Relaxed structures: InGaS2

In InGaS2, one Ga atom in 7 was replaced by Sn or Pb. All runs used one cell of 28 atoms, in which the atoms and the lattice relaxed.

Sn substituting for Ga in InGaS2 (R3m), 1 in 7, relaxed in PBE+D3(BJ) (GPAW):
{"group": "R3", "cell": {"a": 9.989, "c": 23.605}, "sites": [["Ga", "9b", 0.043, 0.2336, 0.3515], ["Ga", "9b", 0.1395, 0.7049, 0.6847], ["In", "3a", 0, 0, 0.5706], ["In", "9b", 0.0464, 0.2381, 0.2404], ["In", "9b", 0.1411, 0.713, 0.5737], ["S", "3a", 0, 0, 0.1879], ["S", "3a", 0, 0, 0.3949], ["S", "9b", 0.0391, 0.234, 0.0614], ["S", "9b", 0.0458, 0.2365, 0.8541], ["S", "9b", 0.1201, 0.7216, 0.3995], ["S", "9b", 0.1414, 0.7165, 0.1866], ["Sn", "3a", 0, 0, 0.6945]]}

Pb substituting for Ga in InGaS2 (R3m), 1 in 7, relaxed in PBE+D3(BJ) (GPAW):
{"group": "R3", "cell": {"a": 9.969, "c": 23.856}, "sites": [["Ga", "9b", 0.0403, 0.8052, 0.4047], ["Ga", "9b", 0.1325, 0.4152, 0.74], ["In", "3a", 0, 0, 0.9262], ["In", "9b", 0.0502, 0.8138, 0.5149], ["In", "9b", 0.1343, 0.4255, 0.8495], ["Pb", "3a", 0, 0, 0.7655], ["S", "3a", 0, 0, 0.036], ["S", "3a", 0, 0, 0.232], ["S", "9b", 0.0472, 0.8054, 0.6966], ["S", "9b", 0.0525, 0.7886, 0.9077], ["S", "9b", 0.1391, 0.4321, 0.0287], ["S", "9b", 0.1462, 0.4323, 0.2368]]}
